Relaxed structures: VAsF

In VAsF, every F atom was replaced by H or Br. Each began in the structure of VAsF, and the atoms and the lattice relaxed within its symmetry.

VAsF (Cmmm), spin-polarized, unstable to distortion according to a learned potential, relaxed in PBEsol:
{"group": "Cmmm", "cell": {"a": 7.101, "b": 9.195, "c": 2.707}, "sites": [["As", "4i", 0, 0.2769, 0], ["F", "4h", 0.2105, 0, 0.5], ["V", "2a", 0, 0, 0], ["V", "2c", 0, 0.5, 0.5]]}

VAsH (Immm), held on the lattice of VAsF, spin-polarized, relaxed in PBEsol:
{"group": "Immm", "cell": {"a": 5.415, "b": 7.101, "c": 9.196}, "sites": [["As", "4i", 0, 0, 0.2761], ["As", "4j", 0, 0.5, 0.2235], ["H", "8n", 0.2499, 0.3083, 0.5], ["V", "2a", 0, 0, 0], ["V", "2b", 0, 0.5, 0.5], ["V", "4f", 0.2496, 0, 0.5]]}
